Relaxed structures: CeY2In3

In CeY2In3, every Y atom was replaced by Sc, Gd or Lu. Each began in the structure of CeY2In3, and the atoms and the lattice relaxed within its symmetry.

CeY2In3 (P4/mmm), spin-polarized, relaxed in PBEsol+U (our DFT code):
{"group": "P4/mmm", "cell": {"a": 3.418, "c": 13.137}, "sites": [["Ce", "1a", 0, 0, 0], ["In", "1d", 0.5, 0.5, 0.5], ["In", "2h", 0.5, 0.5, 0.1719], ["Y", "2g", 0, 0, 0.3372]]}

CeSc2In3 (P4/mmm), relaxed in PBEsol+U (our DFT code):
{"group": "P4/mmm", "cell": {"a": 3.227, "c": 13.103}, "sites": [["Ce", "1a", 0, 0, 0], ["In", "1d", 0.5, 0.5, 0.5], ["In", "2h", 0.5, 0.5, 0.1828], ["Sc", "2g", 0, 0, 0.3416]]}

CeGd2In3 (P4/mmm), spin-polarized, relaxed in PBEsol+U (our DFT code):
{"group": "P4/mmm", "cell": {"a": 3.368, "c": 13.648}, "sites": [["Ce", "1a", 0, 0, 0], ["Gd", "2g", 0, 0, 0.3351], ["In", "1d", 0.5, 0.5, 0.5], ["In", "2h", 0.5, 0.5, 0.169]]}

CeLu2In3 (P4/mmm), spin-polarized, relaxed in PBEsol+U (our DFT code):
{"group": "P4/mmm", "cell": {"a": 3.328, "c": 13.238}, "sites": [["Ce", "1a", 0, 0, 0], ["In", "1d", 0.5, 0.5, 0.5], ["In", "2h", 0.5, 0.5, 0.1759], ["Lu", "2g", 0, 0, 0.3387]]}

CeSc2In3 (P4/mmm), held on the lattice of CeY2In3, spin-polarized, relaxed in PBEsol (VASP):
{"group": "P4/mmm", "cell": {"a": 3.415, "c": 13.131}, "sites": [["Ce", "1a", 0, 0, 0], ["In", "1d", 0.5, 0.5, 0.5], ["In", "2h", 0.5, 0.5, 0.183], ["Sc", "2g", 0, 0, 0.3423]]}
